Relaxed structures: HfZrTa2Si2

Films of HfZrTa2Si2 with (100) faces were cut to different thicknesses. Each has the bulk's composition, and bare surfaces. The in-plane lattice was held at the bulk's, and all atoms relaxed.

HfZrTa2Si2 (I4mm), relaxed in PBEsol (our DFT code):
{"group": "I4mm", "cell": {"a": 3.807, "c": 14.55}, "sites": [["Hf", "2a", 0, 0, 0.0002], ["Si", "2a", 0, 0, 0.1893], ["Si", "2a", 0, 0, 0.4564], ["Ta", "4b", 0, 0.5, 0.3233], ["Zr", "2a", 0, 0, 0.6451]]}

HfZrTa2Si2 (I4mm), relaxed in BEEF-vdW (VASP):
{"group": "I4mm", "cell": {"a": 3.848, "c": 14.656}, "sites": [["Hf", "2a", 0, 0, 0.0002], ["Si", "2a", 0, 0, 0.1895], ["Si", "2a", 0, 0, 0.4562], ["Ta", "4b", 0, 0.5, 0.3233], ["Zr", "2a", 0, 0, 0.645]]}

The (100) surface of HfZrTa2Si2 (I4mm), 3.8 Å film, relaxed in r2SCAN (our DFT code):
12
Lattice="14.6422 0 0 0 3.8339 0 0 0 14.9035" pbc="T T F"
Ta 4.848 0 6.515
Ta 11.996 0 6.47
Si 13.941 1.917 6.458
Si 10.145 1.917 6.567
Zr 2.165 1.917 6.698
Hf 7.24 1.917 6.758
Hf 14.561 0 8.146
Zr 9.486 0 8.206
Si 2.824 0 8.336
Si 6.619 0 8.445
Ta 4.675 1.917 8.433
Ta 12.169 1.917 8.389

The (100) surface of HfZrTa2Si2 (I4mm), 3.8 Å film, relaxed in PBEsol (our DFT code):
12
Lattice="14.5501 0 0 0 3.8068 0 0 0 14.9035" pbc="T T F"
Ta 11.932 0 6.376
Si 13.848 1.903 6.381
Si 10.082 1.903 6.48
Ta 4.793 0 6.585
Zr 2.184 1.903 6.755
Hf 7.177 1.903 6.826
Zr 9.459 0 8.148
Hf 14.453 0 8.078
Ta 12.068 1.903 8.319
Si 2.807 0 8.423
Si 6.573 0 8.522
Ta 4.657 1.903 8.527

The (100) surface of HfZrTa2Si2 (I4mm), 3.8 Å film, relaxed in BEEF-vdW (VASP):
12
Lattice="14.6566 0 0 0 3.8483 0 0 0 14.9035" pbc="T T F"
Ta 12.021 0 6.402
Si 13.955 1.924 6.397
Ta 4.825 0 6.545
Si 10.15 1.924 6.495
Zr 2.196 1.924 6.724
Hf 7.235 1.924 6.796
Hf 14.564 0 8.108
Zr 9.525 0 8.18
Si 2.822 0 8.409
Ta 12.154 1.924 8.359
Si 6.627 0 8.507
Ta 4.693 1.924 8.501

The (100) surface of HfZrTa2Si2 (I4mm), 5.7 Å film, relaxed in r2SCAN (our DFT code):
18
Lattice="14.6422 0 0 0 3.8339 0 0 0 16.807" pbc="T T F"
Ta 12.054 0 6.418
Ta 4.744 0 6.507
Si 10.131 1.917 6.499
Si 13.973 1.917 6.517
Zr 2.177 1.917 6.663
Hf 7.274 1.917 6.717
Hf 0.039 0 8.403
Si 2.794 0 8.403
Si 6.637 0 8.403
Zr 9.407 0 8.403
Ta 4.728 1.917 8.403
Ta 12.049 1.917 8.403
Zr 2.177 1.917 10.144
Hf 7.274 1.917 10.09
Ta 4.744 0 10.3
Si 10.131 1.917 10.308
Si 13.973 1.917 10.29
Ta 12.054 0 10.388

The (100) surface of HfZrTa2Si2 (I4mm), 5.7 Å film, relaxed in PBEsol (our DFT code):
18
Lattice="14.5501 0 0 0 3.8068 0 0 0 16.807" pbc="T T F"
Ta 11.977 0 6.441
Ta 4.713 0 6.517
Si 10.055 1.903 6.505
Si 13.899 1.903 6.52
Zr 2.165 1.903 6.682
Hf 7.228 1.903 6.727
Hf 0.044 0 8.403
Si 2.772 0 8.403
Si 6.6 0 8.403
Zr 9.34 0 8.403
Ta 4.698 1.903 8.403
Ta 11.973 1.903 8.403
Zr 2.165 1.903 10.125
Hf 7.228 1.903 10.08
Ta 4.713 0 10.29
Si 10.055 1.903 10.302
Si 13.899 1.903 10.286
Ta 11.977 0 10.366

The (100) surface of HfZrTa2Si2 (I4mm), 5.7 Å film, relaxed in BEEF-vdW (VASP):
18
Lattice="14.6566 0 0 0 3.8483 0 0 0 16.807" pbc="T T F"
Ta 12.065 0 6.409
Ta 4.752 0 6.462
Si 10.129 1.924 6.482
Si 14 1.924 6.499
Zr 2.181 1.924 6.661
Hf 7.278 1.924 6.709
Hf 0.041 0 8.403
Si 2.804 0 8.403
Si 6.635 0 8.403
Zr 9.411 0 8.403
Ta 4.732 1.924 8.403
Ta 12.06 1.924 8.403
Zr 2.181 1.924 10.146
Hf 7.278 1.924 10.098
Ta 4.752 0 10.345
Si 10.129 1.924 10.325
Si 14 1.924 10.308
Ta 12.065 0 10.398

The (100) surface of HfZrTa2Si2 (I4mm), 7.6 Å film, relaxed in r2SCAN (our DFT code):
24
Lattice="14.6422 0 0 0 3.8339 0 0 0 18.7104" pbc="T T F"
Ta 12.057 0 6.33
Si 10.124 1.917 6.405
Si 13.98 1.917 6.436
Ta 4.754 0 6.545
Zr 2.201 1.917 6.641
Hf 7.25 1.917 6.714
Hf 0.017 0 8.337
Zr 9.429 0 8.348
Ta 12.042 1.917 8.28
Ta 4.73 1.917 8.444
Si 2.796 0 8.455
Si 6.645 0 8.501
Si 13.966 1.917 10.209
Ta 12.051 0 10.266
Si 10.118 1.917 10.256
Ta 4.721 0 10.43
Zr 2.108 1.917 10.362
Hf 7.338 1.917 10.374
Hf 14.572 0 11.996
Zr 9.522 0 12.069
Ta 12.075 1.917 12.165
Si 2.803 0 12.305
Si 6.659 0 12.275
Ta 4.736 1.917 12.38

The (100) surface of HfZrTa2Si2 (I4mm), 7.6 Å film, relaxed in PBEsol (our DFT code):
24
Lattice="14.5501 0 0 0 3.8068 0 0 0 18.7104" pbc="T T F"
Ta 11.98 0 6.335
Si 10.052 1.903 6.41
Si 13.901 1.903 6.439
Ta 4.721 0 6.583
Zr 2.19 1.903 6.684
Hf 7.205 1.903 6.748
Hf 0.022 0 8.328
Zr 9.366 0 8.339
Ta 11.966 1.903 8.275
Si 2.771 0 8.484
Si 6.612 0 8.525
Ta 4.7 1.903 8.465
Ta 11.975 0 10.246
Si 10.046 1.903 10.226
Si 13.887 1.903 10.185
Ta 4.691 0 10.436
Zr 2.091 1.903 10.372
Hf 7.297 1.903 10.382
Zr 9.466 0 12.026
Hf 14.48 0 11.962
Ta 11.996 1.903 12.127
Si 2.777 0 12.3
Si 6.626 0 12.272
Ta 4.705 1.903 12.376

The (100) surface of HfZrTa2Si2 (I4mm), 7.6 Å film, relaxed in BEEF-vdW (VASP):
24
Lattice="14.6566 0 0 0 3.8483 0 0 0 18.7104" pbc="T T F"
Ta 12.067 0 6.302
Si 10.12 1.924 6.382
Si 14.006 1.924 6.41
Ta 4.759 0 6.518
Zr 2.199 1.924 6.647
Hf 7.265 1.924 6.717
Hf 0.017 0 8.331
Zr 9.439 0 8.346
Ta 12.053 1.924 8.263
Ta 4.735 1.924 8.435
Si 2.797 0 8.462
Si 6.653 0 8.507
Si 10.126 1.924 10.249
Si 13.982 1.924 10.203
Ta 12.063 0 10.276
Ta 4.725 0 10.448
Zr 2.11 1.924 10.364
Hf 7.345 1.924 10.379
Hf 14.594 0 11.994
Zr 9.527 0 12.064
Ta 12.087 1.924 12.193
Si 2.791 0 12.329
Si 6.678 0 12.3
Ta 4.739 1.924 12.408

The (100) surface of HfZrTa2Si2 (I4mm), 9.5 Å film, relaxed in r2SCAN (our DFT code):
30
Lattice="14.6422 0 0 0 3.8339 0 0 0 20.6139" pbc="T T F"
Ta 12.057 0 6.386
Ta 4.76 0 6.509
Si 10.126 1.917 6.467
Si 13.985 1.917 6.496
Zr 2.181 1.917 6.609
Hf 7.264 1.917 6.666
Ta 12.051 1.917 8.343
Hf 0.009 0 8.398
Si 2.778 0 8.384
Si 6.666 0 8.42
Zr 9.435 0 8.388
Ta 4.729 1.917 8.384
Ta 4.723 0 10.307
Ta 12.049 0 10.307
Zr 2.135 1.917 10.307
Hf 7.309 1.917 10.307
Si 10.109 1.917 10.307
Si 13.98 1.917 10.307
Hf 0.009 0 12.216
Si 2.778 0 12.23
Si 6.666 0 12.194
Zr 9.435 0 12.226
Ta 4.729 1.917 12.23
Ta 12.051 1.917 12.271
Hf 7.264 1.917 13.948
Zr 2.181 1.917 14.005
Ta 4.76 0 14.105
Si 10.126 1.917 14.147
Si 13.985 1.917 14.118
Ta 12.057 0 14.228

The (100) surface of HfZrTa2Si2 (I4mm), 9.5 Å film, relaxed in PBEsol (our DFT code):
30
Lattice="14.5501 0 0 0 3.8068 0 0 0 20.6139" pbc="T T F"
Ta 11.98 0 6.412
Ta 4.728 0 6.535
Si 10.054 1.903 6.489
Si 13.905 1.903 6.514
Zr 2.156 1.903 6.653
Hf 7.232 1.903 6.702
Hf 0.012 0 8.407
Si 2.753 0 8.408
Si 6.631 0 8.44
Zr 9.374 0 8.4
Ta 4.698 1.903 8.387
Ta 11.975 1.903 8.357
Ta 4.693 0 10.307
Ta 11.972 0 10.307
Zr 2.12 1.903 10.307
Hf 7.268 1.903 10.307
Si 10.037 1.903 10.307
Si 13.901 1.903 10.307
Hf 0.012 0 12.206
Si 2.753 0 12.206
Si 6.631 0 12.173
Zr 9.374 0 12.214
Ta 4.698 1.903 12.227
Ta 11.975 1.903 12.257
Hf 7.232 1.903 13.912
Zr 2.156 1.903 13.961
Ta 4.728 0 14.079
Si 10.054 1.903 14.125
Si 13.905 1.903 14.1
Ta 11.98 0 14.202

The (100) surface of HfZrTa2Si2 (I4mm), 9.5 Å film, relaxed in BEEF-vdW (VASP):
30
Lattice="14.6566 0 0 0 3.8483 0 0 0 20.6139" pbc="T T F"
Ta 12.068 0 6.358
Si 10.123 1.924 6.444
Ta 4.767 0 6.467
Si 14.01 1.924 6.472
Zr 2.173 1.924 6.609
Hf 7.283 1.924 6.661
Ta 12.062 1.924 8.325
Hf 0.008 0 8.395
Si 2.778 0 8.385
Si 6.675 0 8.418
Zr 9.445 0 8.387
Ta 4.733 1.924 8.359
Ta 4.728 0 10.307
Ta 12.06 0 10.307
Zr 2.135 1.924 10.307
Hf 7.319 1.924 10.307
Si 10.116 1.924 10.307
Si 13.996 1.924 10.307
Hf 0.008 0 12.219
Si 2.778 0 12.229
Si 6.675 0 12.196
Zr 9.445 0 12.227
Ta 4.733 1.924 12.255
Ta 12.062 1.924 12.288
Zr 2.173 1.924 14.005
Hf 7.283 1.924 13.953
Ta 4.767 0 14.147
Si 14.01 1.924 14.142
Si 10.123 1.924 14.17
Ta 12.068 0 14.256
